Relaxed structures: CdSnF6

In CdSnF6, one Sn atom in 4 was replaced by Al or Sb. All runs used one cell of 32 atoms, in which the atoms and the lattice relaxed.

CdSnF6 (R-3), relaxed in PBE (GPAW):
{"group": "R-3", "cell": {"a": 5.562, "c": 14.775}, "sites": [["Cd", "3b", 0, 0, 0.5], ["F", "18f", 0.0229, 0.3957, 0.7447], ["Sn", "3a", 0, 0, 0]]}

Al substituting for Sn in CdSnF6 (R-3), 1 in 4, spin-polarized, relaxed in PBE (GPAW):
{"group": "R-3", "cell": {"a": 11.007, "c": 14.614}, "sites": [["Al", "3a", 0, 0, 0], ["Cd", "3b", 0, 0, 0.5], ["Cd", "9d", 0, 0.5, 0.5], ["F", "18f", 0.0094, 0.8163, 0.2565], ["F", "18f", 0.0139, 0.3634, 0.9176], ["F", "18f", 0.0241, 0.1779, 0.4107], ["F", "18f", 0.0329, 0.8831, 0.9276], ["Sn", "9e", 0, 0.5, 0]]}

Sb substituting for Sn in CdSnF6 (R-3), 1 in 4, spin-polarized, relaxed in PBE (GPAW):
{"group": "R-3", "cell": {"a": 11.229, "c": 14.82}, "sites": [["Cd", "3b", 0, 0, 0.5], ["Cd", "9d", 0, 0.5, 0.5], ["F", "18f", 0.0095, 0.3094, 0.257], ["F", "18f", 0.0124, 0.8108, 0.2545], ["F", "18f", 0.0188, 0.8624, 0.9204], ["F", "18f", 0.0359, 0.1781, 0.4117], ["Sb", "3a", 0, 0, 0], ["Sn", "9e", 0, 0.5, 0]]}
